Crystal record: NbVTi4Si2C8 (Pm)

NbVTi4Si2C8 was built from WTi2SiC4 (Pm; itself made from SiC by substitution) by replacing 50% of the W by Nb in an ordered pattern, then replacing W by V.

Method
We optimised the atoms and lattice with plane-wave r2SCAN in our DFT code, keeping the symmetry. For comparison we relaxed it with the hybrid HSE06 (our DFT code) and PBEsol (our DFT code).

Computing times, on virtual CPUs of a shared AMD EPYC server
Method | k-points | One run
r2SCAN (our DFT code) | 5×9×3 | 1.6 min on 1 CPU
r2SCAN (VASP) | 5×9×3 | not given
PBEsol (our DFT code) | 5×9×3 | 58 s on 1 CPU
r2SCAN+rVV10 (our DFT code) | 5×9×3 | 66 s on 1 CPU
HSEsol (our DFT code) | 5×9×3 | 2 min on 4 CPUs
HSE06 (our DFT code) | 5×9×3 | 1.8 min on 4 CPUs
One run is the wall time to compute the 16-atom cell from scratch, at fixed geometry with those k-points, plus any analysis of its bands, orbitals and charges, which differs between methods.

The formation energy's elemental references include diamond-cubic C. HSE06 tends to make a metal's bands too wide and its moments too large, so a GGA is often nearer to measurement. The density of states is a broadened average over interpolated bands, and can be 20% or more from the value at the Fermi level itself.

Structure
The crystal is monoclinic (Pm). Its primitive cell in POSCAR format:
NbVTi4Si2C8
1.0
5.7924 0 -0.0387
0 3.2555 0
-0.076 0 10.4191
C Si Ti Nb V
8 2 4 1 1
Direct
0.6908 0 0.2608
0.8316 0.5 0.7551
0.026 0 0.4925
0.9982 0 0.9919
0.1548 0.5 0.2547
0.3103 0 0.7414
0.487 0.5 0.5116
0.497 0.5 0.0094
0.0087 0 0.3075
0.3314 0 0.5623
0.6736 0 0.0618
0.1652 0.5 0.0578
0.5016 0.5 0.3055
0.4861 0.5 0.8097
0.8385 0.5 0.563
0.9992 0 0.8112

Properties
Formation energy (eV/atom): r2SCAN gives −0.203, HSE06 gives −0.133, PBEsol gives −0.033
Volume per atom (Å³): r2SCAN gives 12.28, HSE06 gives 12.14, PBEsol gives 12.06
Density of states within 0.4 eV of E_F (states/eV per atom): r2SCAN gives 0.32, HSE06 gives 0.21, PBEsol gives 0.36

It has no band gap in r2SCAN, and the states at the Fermi level are mainly Ti d and V d. It has none in HSEsol or HSE06 either.